Relaxed structures: RuSb2

Films of RuSb2 with (010) faces were cut to different thicknesses. Each has the bulk's composition, and bare surfaces. The in-plane lattice was held at the bulk's, and all atoms relaxed.

The (010) surface of RuSb2 (Pnnm), 6.7 Å film, relaxed in r2SCAN (VASP):
6
Lattice="3.2135 0 0 0 5.9773 0 0 0 18.237" pbc="T T F"
Sb 0 4.817 6.451
Ru 1.607 3.051 7.59
Sb 0 1.097 8.331
Sb 1.607 4.086 9.906
Ru 0 0.062 10.647
Sb 1.607 1.829 11.786

The (010) surface of RuSb2 (Pnnm), 10.0 Å film, relaxed in r2SCAN (VASP):
9
Lattice="3.2135 0 0 0 5.9773 0 0 0 21.5687" pbc="T T F"
Sb 0 4.81 6.409
Ru 1.607 3.037 7.577
Sb 0 1.062 8.335
Sb 1.607 4.105 9.846
Ru 0 0 10.784
Sb 1.607 1.872 11.723
Sb 0 4.915 13.233
Ru 1.607 2.94 13.991
Sb 0 1.167 15.159

The (010) surface of RuSb2 (Pnnm), 13.3 Å film, relaxed in r2SCAN (VASP):
12
Lattice="3.2135 0 0 0 5.9773 0 0 0 24.9003" pbc="T T F"
Sb 0 4.831 6.407
Ru 1.607 3.048 7.561
Sb 0 1.074 8.333
Sb 1.607 4.098 9.837
Ru 0 0.003 10.776
Sb 1.607 1.888 11.715
Sb 0 4.877 13.185
Ru 1.607 2.992 14.124
Sb 0 1.11 15.064
Sb 1.607 4.063 16.568
Ru 0 0.059 17.34
Sb 1.607 1.842 18.493

The (010) surface of RuSb2 (Pnnm), 16.7 Å film, relaxed in r2SCAN (VASP):
15
Lattice="3.2135 0 0 0 5.9773 0 0 0 28.2319" pbc="T T F"
Sb 0 4.825 6.397
Ru 1.607 3.041 7.548
Sb 0 1.071 8.322
Sb 1.607 4.088 9.828
Ru 0 5.972 10.759
Sb 1.607 1.878 11.713
Sb 0 4.885 13.173
Ru 1.607 2.989 14.116
Sb 0 1.092 15.059
Sb 1.607 4.1 16.519
Ru 0 0.005 17.473
Sb 1.607 1.889 18.404
Sb 0 4.906 19.91
Ru 1.607 2.936 20.683
Sb 0 1.152 21.834
